Relaxed structures: BeCdGe2P4

In BeCdGe2P4, one Ge atom in 10 (site 1 of 2) was replaced by Ga, Sn or Pb. All runs used one cell of 40 atoms, in which the atoms and the lattice relaxed.

BeCdGe2P4 (I-4), relaxed in SG4 (VASP):
{"group": "I-4", "cell": {"a": 5.398, "c": 10.67}, "sites": [["Be", "2a", 0, 0, 0], ["Cd", "2c", 0, 0.5, 0.25], ["Ge", "2b", 0, 0, 0.5], ["Ge", "2d", 0, 0.5, 0.75], ["P", "8g", 0.2233, 0.2513, 0.886]]}

Ga substituting for Ge (site 1 of 2) in BeCdGe2P4 (I-4), 1 in 10, relaxed in r2SCAN (our DFT code):
{"group": "I-4", "cell": {"a": 12.17, "c": 10.737}, "sites": [["Be", "2a", 0, 0, 0], ["Be", "8g", 0.0992, 0.6994, 0.4987], ["Cd", "2c", 0, 0.5, 0.25], ["Cd", "8g", 0.1011, 0.198, 0.7497], ["Ga", "2b", 0, 0, 0.5], ["Ge", "2d", 0, 0.5, 0.75], ["Ge", "8g", 0.0979, 0.2013, 0.2508], ["Ge", "8g", 0.1009, 0.7007, 0.9995], ["P", "8g", 0.0412, 0.3558, 0.6155], ["P", "8g", 0.0436, 0.8384, 0.3862], ["P", "8g", 0.057, 0.86, 0.8843], ["P", "8g", 0.0586, 0.3439, 0.1134], ["P", "8g", 0.2397, 0.7566, 0.6144]]}

Ga substituting for Ge (site 1 of 2) in BeCdGe2P4 (I-4), 1 in 10, relaxed in PBEsol (VASP):
{"group": "I-4", "cell": {"a": 12.102, "c": 10.709}, "sites": [["Be", "2a", 0, 0, 0], ["Be", "8g", 0.0992, 0.6992, 0.499], ["Cd", "2c", 0, 0.5, 0.25], ["Cd", "8g", 0.1012, 0.1981, 0.7498], ["Ga", "2b", 0, 0, 0.5], ["Ge", "2d", 0, 0.5, 0.75], ["Ge", "8g", 0.0978, 0.2012, 0.2509], ["Ge", "8g", 0.101, 0.7008, 0.9996], ["P", "8g", 0.0404, 0.3548, 0.6153], ["P", "8g", 0.0446, 0.8379, 0.3868], ["P", "8g", 0.056, 0.8608, 0.8845], ["P", "8g", 0.0593, 0.3447, 0.1132], ["P", "8g", 0.2387, 0.7557, 0.6142]]}

Ga substituting for Ge (site 1 of 2) in BeCdGe2P4 (I-4), 1 in 10, relaxed in SG4 (VASP):
{"group": "I-4", "cell": {"a": 12.065, "c": 10.675}, "sites": [["Be", "2a", 0, 0, 0], ["Be", "8g", 0.0992, 0.6989, 0.4991], ["Cd", "2c", 0, 0.5, 0.25], ["Cd", "8g", 0.1012, 0.198, 0.7499], ["Ga", "2b", 0, 0, 0.5], ["Ge", "2d", 0, 0.5, 0.75], ["Ge", "8g", 0.0977, 0.2013, 0.2508], ["Ge", "8g", 0.1011, 0.7008, 0.9995], ["P", "8g", 0.0403, 0.355, 0.615], ["P", "8g", 0.0444, 0.8375, 0.3872], ["P", "8g", 0.0563, 0.8611, 0.8848], ["P", "8g", 0.0594, 0.3446, 0.1127], ["P", "8g", 0.2384, 0.7559, 0.6139]]}

Sn substituting for Ge (site 1 of 2) in BeCdGe2P4 (I-4), 1 in 10, relaxed in r2SCAN (our DFT code):
{"group": "I-4", "cell": {"a": 12.223, "c": 10.774}, "sites": [["Be", "2a", 0, 0, 0], ["Be", "8g", 0.0987, 0.6966, 0.5004], ["Cd", "2c", 0, 0.5, 0.25], ["Cd", "8g", 0.1003, 0.2015, 0.7538], ["Ge", "2d", 0, 0.5, 0.75], ["Ge", "8g", 0.1001, 0.2029, 0.2477], ["Ge", "8g", 0.1015, 0.7006, 0.9993], ["P", "8g", 0.0418, 0.3564, 0.6161], ["P", "8g", 0.0466, 0.8307, 0.3778], ["P", "8g", 0.0576, 0.3446, 0.1122], ["P", "8g", 0.0578, 0.8599, 0.8852], ["P", "8g", 0.239, 0.7578, 0.6132], ["Sn", "2b", 0, 0, 0.5]]}

Sn substituting for Ge (site 1 of 2) in BeCdGe2P4 (I-4), 1 in 10, relaxed in PBEsol (VASP):
{"group": "I-4", "cell": {"a": 12.155, "c": 10.743}, "sites": [["Be", "2a", 0, 0, 0], ["Be", "8g", 0.0985, 0.6966, 0.5007], ["Cd", "2c", 0, 0.5, 0.25], ["Cd", "8g", 0.1004, 0.2016, 0.7539], ["Ge", "2d", 0, 0.5, 0.75], ["Ge", "8g", 0.1001, 0.2027, 0.2478], ["Ge", "8g", 0.1015, 0.7007, 0.9994], ["P", "8g", 0.0412, 0.3555, 0.6158], ["P", "8g", 0.0477, 0.8299, 0.378], ["P", "8g", 0.0567, 0.8607, 0.8855], ["P", "8g", 0.0584, 0.3455, 0.112], ["P", "8g", 0.238, 0.7569, 0.6129], ["Sn", "2b", 0, 0, 0.5]]}

Sn substituting for Ge (site 1 of 2) in BeCdGe2P4 (I-4), 1 in 10, relaxed in SG4 (VASP):
{"group": "I-4", "cell": {"a": 12.12, "c": 10.706}, "sites": [["Be", "2a", 0, 0, 0], ["Be", "8g", 0.0984, 0.6965, 0.5009], ["Cd", "2c", 0, 0.5, 0.25], ["Cd", "8g", 0.1004, 0.2016, 0.7541], ["Ge", "2d", 0, 0.5, 0.75], ["Ge", "8g", 0.1001, 0.2029, 0.2477], ["Ge", "8g", 0.1016, 0.7008, 0.9993], ["P", "8g", 0.0411, 0.3557, 0.6156], ["P", "8g", 0.0477, 0.8294, 0.3782], ["P", "8g", 0.057, 0.861, 0.8858], ["P", "8g", 0.0585, 0.3453, 0.1115], ["P", "8g", 0.2376, 0.7572, 0.6125], ["Sn", "2b", 0, 0, 0.5]]}

Pb substituting for Ge (site 1 of 2) in BeCdGe2P4 (I-4), 1 in 10, relaxed in r2SCAN (our DFT code):
{"group": "I-4", "cell": {"a": 12.244, "c": 10.792}, "sites": [["Be", "2a", 0, 0, 0], ["Be", "8g", 0.0977, 0.6953, 0.5008], ["Cd", "2c", 0, 0.5, 0.25], ["Cd", "8g", 0.1004, 0.2022, 0.7557], ["Ge", "2d", 0, 0.5, 0.75], ["Ge", "8g", 0.0999, 0.2041, 0.2469], ["Ge", "8g", 0.1021, 0.7009, 0.9989], ["P", "8g", 0.0424, 0.3563, 0.6168], ["P", "8g", 0.0488, 0.8258, 0.3738], ["P", "8g", 0.0569, 0.3452, 0.111], ["P", "8g", 0.0584, 0.8602, 0.8851], ["P", "8g", 0.2381, 0.7586, 0.6125], ["Pb", "2b", 0, 0, 0.5]]}

Pb substituting for Ge (site 1 of 2) in BeCdGe2P4 (I-4), 1 in 10, relaxed in PBEsol (VASP):
{"group": "I-4", "cell": {"a": 12.173, "c": 10.761}, "sites": [["Be", "2a", 0, 0, 0], ["Be", "8g", 0.0976, 0.6953, 0.5013], ["Cd", "2c", 0, 0.5, 0.25], ["Cd", "8g", 0.1006, 0.2023, 0.7558], ["Ge", "2d", 0, 0.5, 0.75], ["Ge", "8g", 0.1, 0.204, 0.2469], ["Ge", "8g", 0.1021, 0.7011, 0.9991], ["P", "8g", 0.0419, 0.3554, 0.6166], ["P", "8g", 0.0499, 0.8251, 0.3741], ["P", "8g", 0.0573, 0.861, 0.8854], ["P", "8g", 0.0577, 0.3461, 0.1108], ["P", "8g", 0.237, 0.7578, 0.6121], ["Pb", "2b", 0, 0, 0.5]]}

Pb substituting for Ge (site 1 of 2) in BeCdGe2P4 (I-4), 1 in 10, relaxed in SG4 (VASP):
{"group": "I-4", "cell": {"a": 12.138, "c": 10.723}, "sites": [["Be", "2a", 0, 0, 0], ["Be", "8g", 0.0974, 0.6952, 0.5015], ["Cd", "2c", 0, 0.5, 0.25], ["Cd", "8g", 0.1006, 0.2024, 0.7563], ["Ge", "2d", 0, 0.5, 0.75], ["Ge", "8g", 0.0999, 0.2041, 0.2468], ["Ge", "8g", 0.1023, 0.7012, 0.999], ["P", "8g", 0.0419, 0.3556, 0.6164], ["P", "8g", 0.0499, 0.8246, 0.3741], ["P", "8g", 0.0576, 0.8614, 0.8858], ["P", "8g", 0.0578, 0.346, 0.1103], ["P", "8g", 0.2365, 0.7582, 0.6116], ["Pb", "2b", 0, 0, 0.5]]}
